Relaxed structures: PtAl2

One point defect at a time was put into PtAl2: Pt vacancy; Al-on-Pt antisite. The perfect cell has 48 atoms. Its lattice was held, and the atoms relaxed.

A neutral Pt vacancy in PtAl2 (Fm-3m), 48-atom cell, relaxed in r2SCAN (VASP):
{"group": "Im-3m", "cell": {"a": 11.802}, "sites": [["Al", "16f", 0.1256, 0.1256, 0.1256], ["Al", "48k", 0.1234, 0.3747, 0.3747], ["Pt", "6b", 0, 0, 0.5], ["Pt", "24h", 0, 0.2477, 0.2477]]}

A neutral Al-on-Pt antisite in PtAl2 (Fm-3m), 48-atom cell, relaxed in r2SCAN (VASP):
{"group": "Im-3m", "cell": {"a": 11.802}, "sites": [["Al", "2a", 0, 0, 0], ["Al", "16f", 0.1297, 0.1297, 0.1297], ["Al", "48k", 0.1243, 0.3752, 0.3752], ["Pt", "6b", 0, 0, 0.5], ["Pt", "24h", 0, 0.2504, 0.2504]]}

A neutral Al-on-Pt antisite in PtAl2 (Fm-3m), 48-atom cell, relaxed in PBEsol (GPAW):
{"group": "Im-3m", "cell": {"a": 11.808}, "sites": [["Al", "2a", 0, 0, 0], ["Al", "16f", 0.1297, 0.1297, 0.1297], ["Al", "48k", 0.1242, 0.3752, 0.3752], ["Pt", "6b", 0, 0, 0.5], ["Pt", "24h", 0, 0.2504, 0.2504]]}
